Trigonal Ta2NbSi2C5 from first principles

This crystal was derived from Ta2TiSi2C5 (P3m1; itself made from SiC by substitution) by replacing Ti by Nb.

Our DFT code relaxed the cell in r2SCAN, with our DFT code's soft PAW datasets, plane waves to 500 eV, Gaussian smearing of 0.1 eV. A copy was also relaxed with the hybrid HSE06 (our DFT code) and PBEsol (our DFT code).

Computing times, on virtual CPUs of a shared Intel Xeon server
Method | k-points | One run
r2SCAN (our DFT code) | 10×10×2 | 88 s on 1 CPU
PBEsol (our DFT code) | 10×10×2 | 61 s on 1 CPU
r2SCAN+SOC (our DFT code) | 10×10×2 | 2.6 min on 2 CPUs
OFR2 (VASP) | 10×10×2 | not given
HSE06 (our DFT code) | 10×10×2 | 3.8 min on 2 CPUs
PBEsol+DMFT (w2dynamics) | 14×14×4 | not given
One run is the wall time to compute the 10-atom cell from scratch, at fixed geometry with those k-points, plus any analysis of its bands, orbitals and charges, which differs between methods. DMFT's k-points and times are for primitive cells, which can have fewer atoms, and one run covers its bands and all the iterations of its loop.

The formation energy's elemental references include diamond-cubic C. HSE06 tends to make a metal's bands too wide and its moments too large, so a GGA is often nearer to measurement. The density of states is a broadened average over interpolated bands, and can be 20% or more from the value at the Fermi level itself.

Property | Method and value
Formation energy (eV/atom) | r2SCAN gives −0.082, HSE06 gives −0.011, PBEsol gives 0.034
Volume per atom (Å³) | r2SCAN gives 12.58, HSE06 gives 12.48, PBEsol gives 12.42
Density of states at E_F (states/eV per atom) | r2SCAN gives 0.38, HSE06 gives 0.29, PBEsol gives 0.42
Highest phonon at Γ (cm⁻¹) | r2SCAN gives 781, PBEsol gives 771

It has no band gap in r2SCAN. It has none in HSE06 either. Dynamical mean-field theory (PBEsol+DMFT in w2dynamics; U = 3 eV and J = 0.48 eV on Nb d) describes the paramagnet at 600 K. Such results depend on U and J. The paramagnet is a Fermi liquid. It has a mass enhancement of 1.0 and no large unscreened d moment.

At 0 K, r2SCAN finds no imaginary vibration at the zone centre.

The crystal is trigonal (P3m1). Its primitive cell in fractional coordinates:
a, b, c = 3.234, 3.234, 13.882 Å; α, β, γ = 90°, 90°, 120°
C 0 0 0.956
C 0.6667 0.3333 0.3479
C 0.3333 0.6667 0.1703
C 0 0 0.5268
C 0.3333 0.6667 0.7402
Si 0 0 0.3893
Si 0.6667 0.3333 0.2088
Nb 0.3333 0.6667 0.0128
Ta 0 0 0.8044
Ta 0.3333 0.6667 0.5934